Relaxed structures: NbAl3

One point defect at a time was put into NbAl3: Nb-on-Al antisite (site 2 of 2); Nb vacancy; Al-on-Nb antisite. The perfect cell has 36 atoms. Its lattice was held, and the atoms relaxed.

A neutral Nb-on-Al antisite (site 2 of 2) in NbAl3 (I4/mmm), 36-atom cell, relaxed in r2SCAN (VASP):
{"group": "I-4m2", "cell": {"a": 11.49, "c": 8.569}, "sites": [["Al", "2a", 0, 0, 0], ["Al", "2c", 0, 0.5, 0.25], ["Al", "8g", 0.1669, 0.1669, 0.5], ["Al", "8h", 0.1662, 0.3338, 0.25], ["Al", "8h", 0.1695, 0.3305, 0.75], ["Al", "8i", 0, 0.1665, 0.25], ["Al", "8i", 0, 0.1665, 0.7524], ["Al", "8i", 0, 0.3328, 0.9967], ["Nb", "2b", 0, 0, 0.5], ["Nb", "2d", 0, 0.5, 0.75], ["Nb", "8g", 0.1663, 0.1663, 0], ["Nb", "8i", 0, 0.3332, 0.5022]]}

A neutral Nb-on-Al antisite (site 2 of 2) in NbAl3 (I4/mmm), 36-atom cell, relaxed in PBEsol (GPAW):
{"group": "I-4m2", "cell": {"a": 11.477, "c": 8.573}, "sites": [["Al", "2a", 0, 0, 0], ["Al", "2c", 0, 0.5, 0.25], ["Al", "8g", 0.1669, 0.1669, 0.5], ["Al", "8h", 0.1661, 0.3339, 0.25], ["Al", "8h", 0.1691, 0.3309, 0.75], ["Al", "8i", 0, 0.1662, 0.7524], ["Al", "8i", 0, 0.1667, 0.25], ["Al", "8i", 0, 0.333, 0.9959], ["Nb", "2b", 0, 0, 0.5], ["Nb", "2d", 0, 0.5, 0.75], ["Nb", "8g", 0.1662, 0.1662, 0], ["Nb", "8i", 0, 0.3333, 0.5028]]}

A neutral Nb vacancy in NbAl3 (I4/mmm), 36-atom cell, relaxed in r2SCAN (VASP):
{"group": "I4/mmm", "cell": {"a": 11.49, "c": 8.569}, "sites": [["Al", "2b", 0, 0, 0.5], ["Al", "4d", 0, 0.5, 0.25], ["Al", "8h", 0.1594, 0.1594, 0], ["Al", "8j", 0, 0.3332, 0.5], ["Al", "16k", 0.167, 0.333, 0.25], ["Al", "16n", 0, 0.1676, 0.2518], ["Nb", "8h", 0.1669, 0.1669, 0.5], ["Nb", "8i", 0, 0.3329, 0]]}

A neutral Nb vacancy in NbAl3 (I4/mmm), 36-atom cell, relaxed in PBEsol (GPAW):
{"group": "I4/mmm", "cell": {"a": 11.477, "c": 8.573}, "sites": [["Al", "2b", 0, 0, 0.5], ["Al", "4d", 0, 0.5, 0.25], ["Al", "8h", 0.1587, 0.1587, 0], ["Al", "8j", 0, 0.3332, 0.5], ["Al", "16k", 0.1671, 0.3329, 0.25], ["Al", "16n", 0, 0.1677, 0.2521], ["Nb", "8h", 0.1671, 0.1671, 0.5], ["Nb", "8i", 0, 0.333, 0]]}

A neutral Al-on-Nb antisite in NbAl3 (I4/mmm), 36-atom cell, relaxed in r2SCAN (VASP):
{"group": "I4/mmm", "cell": {"a": 11.49, "c": 8.569}, "sites": [["Al", "2a", 0, 0, 0], ["Al", "2b", 0, 0, 0.5], ["Al", "4d", 0, 0.5, 0.25], ["Al", "8h", 0.1679, 0.1679, 0], ["Al", "8j", 0, 0.333, 0.5], ["Al", "16k", 0.1668, 0.3332, 0.25], ["Al", "16n", 0, 0.1684, 0.2484], ["Nb", "8h", 0.1651, 0.1651, 0.5], ["Nb", "8i", 0, 0.3345, 0]]}

A neutral Al-on-Nb antisite in NbAl3 (I4/mmm), 36-atom cell, relaxed in PBEsol (GPAW):
{"group": "I4/mmm", "cell": {"a": 11.477, "c": 8.573}, "sites": [["Al", "2a", 0, 0, 0], ["Al", "2b", 0, 0, 0.5], ["Al", "4d", 0, 0.5, 0.25], ["Al", "8h", 0.1681, 0.1681, 0], ["Al", "8j", 0, 0.333, 0.5], ["Al", "16k", 0.1668, 0.3332, 0.25], ["Al", "16n", 0, 0.1688, 0.2488], ["Nb", "8h", 0.165, 0.165, 0.5], ["Nb", "8i", 0, 0.3348, 0]]}
